Crystal record: Zr3NiCu2Al3 (P-62m)

The starting structure is a calculated one from the Open Quantum Materials Database.

The geometry is from r2SCAN (our DFT code, 500 eV cutoff) under symmetry constraints. Values from the hybrid HSE06 (our DFT code) and PBEsol (our DFT code) follow a separate relaxation.

Computing times, on virtual CPUs of a shared AMD EPYC server
Method | k-points | One run
r2SCAN (our DFT code) | 5×5×8 | 53 s on 1 CPU
PBEsol (our DFT code) | 5×5×8 | 40 s on 1 CPU
rMS-RPBEl (VASP) | 5×5×8 | not given
MS2 (GPAW) | 5×5×8 | not given
HSE06 (our DFT code) | 5×5×8 | 94 s on 4 CPUs
HSE12s+SOC (our DFT code) | 5×5×8 | 3.8 min on 16 CPUs
One run is the wall time to compute the 9-atom cell from scratch, at fixed geometry with those k-points, plus any analysis of its bands, orbitals and charges, which differs between methods.

The properties listed below are for a state with no moment on Ni. The resistivity is only the part that phonons cause in a perfect, ordered crystal, by the Boltzmann equation with harmonic phonons and no thermal expansion. In tests, half of 74 compounds measured 1.1 to 2 times r2SCAN's value, or 1.2 to 2.1 times PBEsol's, in part from their defects. A quarter measured more, carbides often several times as much, and a few about a third less than was computed. The mean over directions is the inverse of the mean conductivity, and is near a polycrystal's value. HSE06 tends to make a metal's bands too wide and its moments too large, so a GGA is often nearer to measurement.

Formation energy (eV/atom): r2SCAN gives −0.577, HSE06 gives −0.563, PBEsol gives −0.545
Volume per atom (Å³): r2SCAN gives 16.25, HSE06 gives 16.32, PBEsol gives 15.96
Resistivity from phonons at 300 K (mean over directions), in μΩ cm: r2SCAN gives 58.6, PBEsol gives 63.9
Bulk modulus (GPa): HSE06 gives 133, PBEsol gives 138

It has no band gap in r2SCAN. It has none in HSE06 or HSE12s+SOC either.

At 0 K, r2SCAN finds no imaginary vibration in a supercell of 108 atoms.

The crystal is hexagonal (P-62m). Its primitive cell in extended XYZ format, in Å:
9
Lattice="6.5202 0 0 -3.2601 5.6466 0 0 0 3.9734" pbc="T T T"
Al -0.792 1.372 1.987
Al 1.584 0 1.987
Al 2.468 4.274 1.987
Ni 0 0 0
Cu 3.26 1.882 1.987
Cu 0 3.764 1.987
Zr -1.927 3.338 0
Zr 3.854 0 0
Zr 1.333 2.309 0